Crystal record: Mo4Se7Te (Pm)

The starting structure is that of MoSe2 (P6_3/mmc), with 1/8 of the Se replaced by Te in one ordered arrangement.

PBE+D3(BJ): plane-wave DFT (GPAW), gave the structure
G0W0@PBE: many-body GW (VASP), at the PBE+D3(BJ) geometry
SevenNet-0+D3(BJ): machine-learned potential, relaxed for itself

Computing times, on virtual CPUs of a shared server
Method | k-points | One run
PBE+D3(BJ) (GPAW) | 4×7×2 | 3.1 min on 2 CPUs
r2SCAN+rVV10 (VASP) | 4×7×2 | not given
HSEsol (VASP) | 3×4×1 | not given
G0W0@PBE (VASP) | 2×3×1 | not given
SevenNet-0+D3(BJ) | n/a | under 1 s on 1 CPU
One run is the wall time to compute the 12-atom cell from scratch, at fixed geometry with those k-points, plus any analysis of its bands, orbitals and charges, which differs between methods.

The G0W0@PBE gap is rough, as its k-mesh is coarse. Spin-orbit coupling is left out of the properties listed below, though the crystal holds Te.

Property | PBE+D3(BJ) | G0W0@PBE | SevenNet-0+D3(BJ)
Band gap (eV) | 0.65 | 0.95 | n/a
Formation energy (eV/atom) | −0.626 | n/a | −0.690
Volume per atom (Å³) | 20.23 | n/a | 20.74
Bulk modulus (GPa) | 55 | n/a | 58
Harmonic-mean hole mass (m_e) | 1.03 | n/a | n/a
Shear modulus (GPa) | 41 | n/a | 17

In PBE+D3(BJ) the gap is indirect; the valence edge is mainly Mo d and Se p; the conduction edge is mainly Mo d.

At 0 K, PBE+D3(BJ) finds no imaginary vibration at the zone centre.

The crystal is monoclinic (Pm). Its primitive cell in POSCAR format:
Mo4Se7Te
1.0
5.7129 0 0
0 3.3014 0
-0.004 0 12.8713
Se Mo Te
7 4 1
Direct
0.1662 0 0.1176
0.3331 0.5 0.6256
0.1684 0 0.3768
0.332 0.5 0.8863
0.6672 0.5 0.1178
0.6655 0.5 0.3764
0.8343 0 0.8835
0.3331 0.5 0.2469
0.1705 0 0.7558
0.8338 0 0.2476
0.6625 0.5 0.7564
0.8333 0 0.6093